Monoclinic ZrTiTa10 from first principles

ZrTiTa10 was built from TiTa5 (Cmmm) by replacing 50% of the Ti by Zr in an ordered pattern.

We optimised the atoms and lattice with plane-wave PBEsol, keeping the symmetry. We then ran the hybrid HSE12+SOC on the result. For comparison we relaxed it with the hybrid HSE06.

Computing times, on virtual CPUs of a shared Intel Xeon server
Method | k-points | One run
PBEsol | 7×7×5 | 5 min on 1 CPU
r2SCAN | 7×7×5 | 2.9 min on 2 CPUs
HSE12+SOC | 7×7×5 | 23 min on 16 CPUs
HSE06 | 7×7×5 | 3.4 min on 12 CPUs
One run is the wall time to compute the 12-atom cell from scratch, at fixed geometry with those k-points, plus any analysis of its bands, orbitals and charges, which differs between methods.

HSE06 tends to make a metal's bands too wide and its moments too large, so a GGA is often nearer to measurement. HSE12+SOC tends to make a metal's bands too wide and its moments too large, so a GGA is often nearer to measurement. HSE12 is a refit of the screened hybrid HSE06, with more exact exchange. The density of states is a broadened average over interpolated bands, and can be 20% or more from the value at the Fermi level itself. The k-mesh alone can make changes of about 3% in the density of states, so its trend here is hardly resolved.

data_ZrTiTa10
_symmetry_space_group_name_H-M 'C2/m'
_symmetry_Int_Tables_number 12
_cell_length_a 9.317
_cell_length_b 6.574
_cell_length_c 7.379
_cell_angle_alpha 90
_cell_angle_beta 108.39
_cell_angle_gamma 90
loop_
_atom_site_label
_atom_site_fract_x
_atom_site_fract_y
_atom_site_fract_z
Zr1 0 0 0
Ti1 0 0.5 0
Ta1 0.25 0.25 0
Ta2 0.1683 0 0.6691
Ta3 0.3335 0 0.33
Ta4 0.0854 0.2527 0.3416

Property | Method and value
Formation energy (eV/atom) | PBEsol gives 0.059, HSE06 gives 0.075
Volume per atom (Å³) | PBEsol gives 17.87, HSE06 gives 18.38
Bulk modulus (GPa) | PBEsol gives 183
Density of states within 0.4 eV of E_F (states/eV per atom) | PBEsol gives 1.40, HSE06 gives 1.11, HSE12+SOC gives 1.01
Shear modulus (GPa) | PBEsol gives 56

It has no band gap in PBEsol, and the states at the Fermi level are mainly Ta d. It has none in HSE12+SOC or HSE06 either. The machine-learned potential SevenNet-l3i5 disagrees on the shear modulus, giving 17 GPa.

At 0 K, PBEsol finds no imaginary vibration at the zone centre. In PBEsol it is unstable against its elements.